Trigonal Ta2Mo3 from first principles

The starting structure is that of Mo (Im-3m), with 2/5 of the Mo replaced by Ta in one ordered arrangement.

Method
We optimised the atoms and lattice with plane-wave PBEsol, keeping the symmetry. For comparison we relaxed it with the machine-learned potential PET-OMat-S.

Computing times, on virtual CPUs of a shared Intel Xeon (Granite Rapids) server
Method | k-points | One run
PBEsol | 10×10×10 | 52 s on 1 CPU
r2SCAN | 10×10×10 | 70 s on 1 CPU
PET-OMat-S | n/a | under 1 s on 1 CPU
One run is the wall time to compute the 5-atom cell from scratch, at fixed geometry with those k-points, plus any analysis of its bands, orbitals and charges, which differs between methods.

The plasma energy is the unscreened one, from the bands' slopes on the Fermi surface, which was sampled on a fine grid of its own, and not on the k-mesh. It is not the plasmon's energy, which is shifted by transitions between bands. Among metals that have been measured, Drude fits to optical data mostly come within 10% of such values for simple and noble metals. They are up to about 40% lower for transition metals and their compounds, and lower still for strongly correlated ones. The mean over directions is a root mean square. Spin-orbit coupling can matter with Ta: in tests on metals with 5d elements, it lowered the plasma energy by 5% typically and 17% at most. The resistivity is only the part that phonons cause in a perfect, ordered crystal, by the Boltzmann equation with harmonic phonons and no thermal expansion. In tests, half of 39 compounds measured 1.2 to 2 times PBEsol's, in part from their defects. A third measured more, carbides often several times as much, and a few somewhat less. Spin-orbit coupling is left out, and can matter with Ta: in tests with Ta, W, Re, Ir and Pt, leaving it out put the resistivity 4 to 36% low. The mean over directions is the inverse of the mean conductivity, and is near a polycrystal's value.

Structure
{"space_group": "R-3m (No. 166, hexagonal axes)", "abc_angstrom": [4.488, 4.488, 13.894], "angles": [90, 90, 120], "sites": [["Mo", "6c", 0, 0, 0.1957], ["Mo", "3a", 0, 0, 0], ["Ta", "6c", 0, 0, 0.3967]]}

Properties
Method | Formation energy (eV/atom) | Volume per atom (Å³) | Resistivity from phonons at 300 K (mean over directions), in μΩ cm | Drude plasma energy (mean over directions), in eV
PBEsol | −0.172 | 16.16 | 5.5 | 6.57
PET-OMat-S | −0.165 | 16.66 | n/a | n/a

It has no band gap in PBEsol, and the states at the Fermi level are mainly Mo d and Ta d.

Stability
At 0 K, PBEsol finds no imaginary vibration in a supercell of 135 atoms.